Tetragonal NaYW2O8 from first principles

This crystal was built from AgBiW2O8 (I-4) by replacing Ag by Na, then replacing Bi by Y.

The geometry is from HSE06 (our DFT code, 420 eV cutoff) under symmetry constraints. Values from r2SCAN (our DFT code) and the machine-learned potential PET-OMAD-S follow a separate relaxation.

Computing times, on virtual CPUs of a shared AMD EPYC server
Method | k-points | One run
HSE06 (our DFT code) | 4×4×4 | 50 s on 2 CPUs
r2SCAN (our DFT code) | 6×6×6 | 57 s on 1 CPU
SCAN (VASP) | 6×6×6 | not given
MS-B86bl (VASP) | 6×6×6 | not given
r2SCAN0 (our DFT code) | 3×3×3 | 65 s on 1 CPU
PET-OMAD-S | n/a | under 1 s on 1 CPU
One run is the wall time to compute the 12-atom cell from scratch, at fixed geometry with those k-points, plus any analysis of its bands, orbitals and charges, which differs between methods. Semilocal runs correct the energies, forces and stresses of HSE06 (our DFT code) and r2SCAN0 (our DFT code) for a coarse k-mesh, and a single run's time leaves them out.

Spin-orbit coupling is left out of the properties listed below, though the crystal holds W.

Property | Method and value
Band gap (eV) | HSE06 gives 5.49, r2SCAN gives 4.33
Formation energy (eV/atom) | HSE06 gives −2.552, r2SCAN gives −2.747
Volume per atom (Å³) | HSE06 gives 12.74, r2SCAN gives 12.62, PET-OMAD-S gives 12.51
Bulk modulus (GPa) | PET-OMAD-S gives 82
Shear modulus (GPa) | PET-OMAD-S gives 21
Debye temperature from elasticity (K) | PET-OMAD-S gives 257

The measured lattice constant a is 5.1992 Å at 295 K (Serrano et al., 2013), while HSE06 gives 5.213 Å. The measured lattice constant c is 11.272 Å at 295 K (Serrano et al., 2013), while HSE06 gives 11.249 Å. The measured volume per atom is 12.7 Å³ at 295 K (Serrano et al., 2013), while HSE06 gives 12.74 Å³.

At 0 K, HSE06 finds no imaginary vibration at the zone centre.

data_NaYW2O8
_symmetry_space_group_name_H-M 'I-4'
_symmetry_Int_Tables_number 82
_cell_length_a 5.213
_cell_length_b 5.213
_cell_length_c 11.249
_cell_angle_alpha 90
_cell_angle_beta 90
_cell_angle_gamma 90
loop_
_atom_site_label
_atom_site_fract_x
_atom_site_fract_y
_atom_site_fract_z
O1 0.3553 0.2579 0.0895
O2 0.2418 0.3368 0.3323
Na1 0 0 0
W1 0 0 0.5
W2 0 0.5 0.25
Y1 0.5 0 0.25